LaSm3Fe4O12 (Pm)

The starting structure is Materials Project mp-1222895.

VASP relaxed the atoms and the lattice in PBE+U, with PBE PAW potentials (O, Fe_pv, La, Sm_3), a 520 eV cutoff, Gaussian smearing of 0.05 eV, U = 5.3 eV on Fe d and 4×3×4 k-points along the computed cell's own vectors. r2SCAN was run once at that geometry, with no U, from the same starting spins. The spins are collinear and spin–orbit coupling is left out, so no moment has an orbital part. An atom's moment is the part within a sphere round it, so the atoms' moments needn't add up to the cell's. In a test, such moments on V to Ni lay typically 0.2 to 0.4 μB from measured ordered moments. In a test, a search of spin orders like the one below ended with antiparallel spins for three in four known antiferromagnets, and with parallel ones for seven in eight ferromagnets.

Computing times, on virtual CPUs of a shared server
Method | k-points | Work | Runs | Total CPU time
PBE+U (VASP) | 4×3×4 | 1 cell of 20 atoms, relaxed | 6 | 2.3 h
r2SCAN (VASP) | 4×3×4 | 1 cell of 20 atoms, fixed geometry | 1 | 45 min
A total includes any relaxation, mostly from another method's geometry, and further runs for band edges, spin states, other properties or references, whose cells and meshes can differ.

The 4f electrons of Sm are frozen in the core, as in Sm³⁺, so no computed moment includes theirs. By Hund's rules the free ion has 0.71 μB, from spin and orbit together, and a crystal's field can lower that. The PBE+U formation energy is against the pure elements, each relaxed by the same method but with no U on Fe. It includes the fitted corrections of Wang et al. (2021) that the Materials Project uses: −0.687 eV for each O and −2.256 eV for each Fe. In a test on known compounds, such values lay typically 0.05 eV per atom from measured enthalpies, and over 0.18 in one case of ten. It doesn't show whether the crystal is stable against other compounds.

The crystal is monoclinic (Pm). Its 20-atom cell in extended XYZ format, in Å:
20
Lattice="5.4612 0 -0.0025 0 7.8185 0 -0.0086 0 5.6672" pbc="T T T"
O 1.076 2.337 1.123
O 1.599 5.505 4.006
O 4.334 6.281 4.504
O 3.83 1.532 1.684
O 4.334 1.538 4.504
O 3.83 6.287 1.684
O 1.076 5.481 1.123
O 1.599 2.314 4.006
O 3.271 3.909 0.128
O 5.005 3.909 3.007
O 2.181 0 5.495
O 0.549 0 2.64
Fe 2.724 1.94 0.01
Fe 0.002 5.884 2.83
Fe 2.724 5.879 0.01
Fe 0.002 1.935 2.83
La 2.666 3.909 2.556
Sm 0.077 3.909 5.337
Sm 2.815 0 3.181
Sm 5.38 0 0.324

Spin moments in μB, without the 4f electrons of Sm, in the same order of atoms:
PBE+U: 0.01 0.01 −0.01 −0.01 0.01 0.01 −0.01 −0.01 0.00 0.00 0.00 0.00 4.22 4.21 −4.22 −4.21 0.00 0.00 0.00 0.00
r2SCAN: 0.01 0.01 −0.01 −0.01 0.01 0.01 −0.01 −0.01 0.00 0.00 0.00 0.00 4.00 4.00 −4.00 −4.00 0.00 0.00 0.00 0.00

Net spin moment of the 20-atom cell, without the 4f electrons of Sm: PBE+U gives 0.00 μB, r2SCAN gives 0.00 μB
Formation energy: PBE+U gives −2.853 eV/atom
Volume: PBE+U gives 12.10 Å³ per atom

In PBE+U the state given has antiparallel spins that cancel, and a gap at the computed k-points. Its spins started with sizes of 5 μB on Fe. The crystal was first relaxed from a start with parallel spins, and two other patterns of signs were then tried at that geometry. The lower lay 181 meV per atom of Fe below the first state, so it was relaxed in its turn and is the one given. The first had parallel spins, with a net moment of 20.00 μB for this cell. An order that wasn't tried may lie lower. The relaxation kept the symmetry of the atoms and their starting spins. Any distortions of under 0.02 Å were then averaged out.